Orthorhombic Gd3RuO7 from first principles

The starting structure is Materials Project mp-17237.

Method
VASP relaxed the atoms and the lattice in PBE+U, with PBE PAW potentials (O, Ru_pv, Gd), a 520 eV cutoff, Gaussian smearing of 0.05 eV, U = 6 eV on Gd f and 4×4×3 k-points along the computed cell's own vectors. The spins are collinear and spin–orbit coupling is left out, so no moment has an orbital part. An atom's moment is the part within a sphere round it, so the atoms' moments needn't add up to the cell's. In a test, a search of spin orders like the one below ended with antiparallel spins for three in four known antiferromagnets, and with parallel ones for seven in eight ferromagnets.

Computing times, on virtual CPUs of a shared server
Method | k-points | Work | Runs | Total CPU time
PBE+U (VASP) | 4×4×3 | 1 cell of 22 atoms, relaxed | 7 | 21 h
A total includes any relaxation, mostly from another method's geometry, and further runs for band edges, spin states, other properties or references, whose cells and meshes can differ.

The PBE+U formation energy is against the pure elements, each relaxed by the same method. It includes the fitted corrections of Wang et al. (2021) that the Materials Project uses: −0.687 eV for each O. In a test on known compounds, such values lay typically 0.05 eV per atom from measured enthalpies, and over 0.18 in one case of ten. It doesn't show whether the crystal is stable against other compounds.

Structure
The crystal is orthorhombic (Cmcm). Its 22-atom cell in POSCAR format:
Gd3RuO7
1.0
5.3464 -3.7007 0
5.3464 3.7007 0
0 0 7.4777
O Ru Gd
14 2 6
Direct
0.4234 0.5766 0.75
0.5766 0.4234 0.25
0.8911 0.844 0.75
0.1089 0.156 0.25
0.156 0.1089 0.75
0.844 0.8911 0.25
0.816 0.4378 0.9639
0.184 0.5622 0.4639
0.5622 0.184 0.9639
0.4378 0.816 0.4639
0.816 0.4378 0.5361
0.184 0.5622 0.0361
0.4378 0.816 0.0361
0.5622 0.184 0.5361
0.5 0.5 0.5
0.5 0.5 0
0.0719 0.4779 0.75
0.9281 0.5221 0.25
0.5221 0.9281 0.75
0.4779 0.0719 0.25
0 0 0.5
0 0 0

Spin moments in μB, in the same order of atoms:
PBE+U: 0.00 0.00 0.00 0.00 0.00 0.00 −0.12 0.12 −0.12 0.12 0.12 −0.12 −0.12 0.12 1.85 −1.85 6.84 −6.84 −6.84 6.84 −6.83 6.83

Results
Property | Method and value
Net spin moment of the 22-atom cell | PBE+U gives 0.00 μB
Formation energy | PBE+U gives −3.137 eV/atom
Volume | PBE+U gives 13.45 Å³ per atom

In PBE+U the state given has antiparallel spins that cancel, and a gap at the computed k-points. Its spins started with sizes of 2 μB on Ru and 7 μB on Gd. The crystal was first relaxed from a start with parallel spins, and two other patterns of signs were then tried at that geometry. The lower lay 4 meV per atom of Gd or Ru below the first state, so it was relaxed in its turn and is the one given. The first had parallel spins, with a net moment of 48.00 μB for this cell. So small a difference leaves the true order open. The relaxation kept the symmetry of the atoms and their starting spins. Any distortions of under 0.02 Å were then averaged out.

Experiment
The measured lattice constant a is 10.643 Å (Bontchev et al., 2000), while PBE+U gives 10.693 Å. The measured lattice constant b is 7.345 Å (Bontchev et al., 2000), while PBE+U gives 7.401 Å. The measured lattice constant c is 7.38 Å (Bontchev et al., 2000), while PBE+U gives 7.478 Å.